Relaxed structures: Mn7Co

In Mn7Co, one Co atom in 4 was replaced by Ni, Cu or Ga. All runs used one cell of 32 atoms, in which the atoms and the lattice relaxed.

Mn7Co (Fm-3m), relaxed in PBEsol (VASP):
{"group": "Fm-3m", "cell": {"a": 6.898}, "sites": [["Co", "4b", 0, 0, 0.5], ["Mn", "4a", 0, 0, 0], ["Mn", "24d", 0, 0.25, 0.25]]}

Ni substituting for Co in Mn7Co (Fm-3m), 1 in 4, spin-polarized, relaxed in PBEsol (VASP):
{"group": "Pm-3m", "cell": {"a": 6.9}, "sites": [["Co", "3d", 0, 0, 0.5], ["Mn", "1a", 0, 0, 0], ["Mn", "3c", 0, 0.5, 0.5], ["Mn", "12i", 0, 0.2498, 0.2498], ["Mn", "12j", 0.2487, 0.2487, 0.5], ["Ni", "1b", 0.5, 0.5, 0.5]]}

Cu substituting for Co in Mn7Co (Fm-3m), 1 in 4, relaxed in PBEsol (VASP):
{"group": "Pm-3m", "cell": {"a": 6.907}, "sites": [["Co", "3d", 0, 0, 0.5], ["Cu", "1b", 0.5, 0.5, 0.5], ["Mn", "1a", 0, 0, 0], ["Mn", "3c", 0, 0.5, 0.5], ["Mn", "12i", 0, 0.2498, 0.2498], ["Mn", "12j", 0.2462, 0.2462, 0.5]]}

Ga substituting for Co in Mn7Co (Fm-3m), 1 in 4, spin-polarized, relaxed in PBEsol (VASP) (doubtful):
{"group": "Pm-3m", "cell": {"a": 6.952}, "sites": [["Co", "3d", 0, 0, 0.5], ["Ga", "1b", 0.5, 0.5, 0.5], ["Mn", "1a", 0, 0, 0], ["Mn", "3c", 0, 0.5, 0.5], ["Mn", "12i", 0, 0.2483, 0.2483], ["Mn", "12j", 0.2408, 0.2408, 0.5]]}
